Relaxed structures: ReIrCu2N6

Hydrostatic pressure was applied to ReIrCu2N6. The atoms and the lattice relaxed at each pressure.

ReIrCu2N6 (R-3), unstable to distortion according to a learned potential, relaxed in PBEsol (GPAW):
{"group": "R-3", "cell": {"a": 5.085, "c": 13.532}, "sites": [["Cu", "6c", 0, 0, 0.2035], ["Ir", "3a", 0, 0, 0], ["N", "18f", 0.0063, 0.3671, 0.7527], ["Re", "3b", 0, 0, 0.5]]}

ReIrCu2N6 (R-3), at 4 GPa, relaxed in PBEsol (GPAW):
{"group": "R-3", "cell": {"a": 5.065, "c": 13.432}, "sites": [["Cu", "6c", 0, 0, 0.2037], ["Ir", "3a", 0, 0, 0], ["N", "18f", 0.0055, 0.6399, 0.7523], ["Re", "3b", 0, 0, 0.5]]}

ReIrCu2N6 (R-3), at 8 GPa, relaxed in PBEsol (GPAW):
{"group": "R-3", "cell": {"a": 5.047, "c": 13.338}, "sites": [["Cu", "6c", 0, 0, 0.2037], ["Ir", "3a", 0, 0, 0], ["N", "18f", 0.0048, 0.3642, 0.7518], ["Re", "3b", 0, 0, 0.5]]}

ReIrCu2N6 (R-3), at 12 GPa, relaxed in PBEsol (GPAW):
{"group": "R-3", "cell": {"a": 5.029, "c": 13.249}, "sites": [["Cu", "6c", 0, 0, 0.2038], ["Ir", "3a", 0, 0, 0], ["N", "18f", 0.004, 0.6412, 0.7514], ["Re", "3b", 0, 0, 0.5]]}

ReIrCu2N6 (R-3), at 16 GPa, relaxed in PBEsol (GPAW):
{"group": "R-3", "cell": {"a": 5.012, "c": 13.167}, "sites": [["Cu", "6c", 0, 0, 0.2037], ["Ir", "3a", 0, 0, 0], ["N", "18f", 0.0033, 0.6418, 0.7509], ["Re", "3b", 0, 0, 0.5]]}
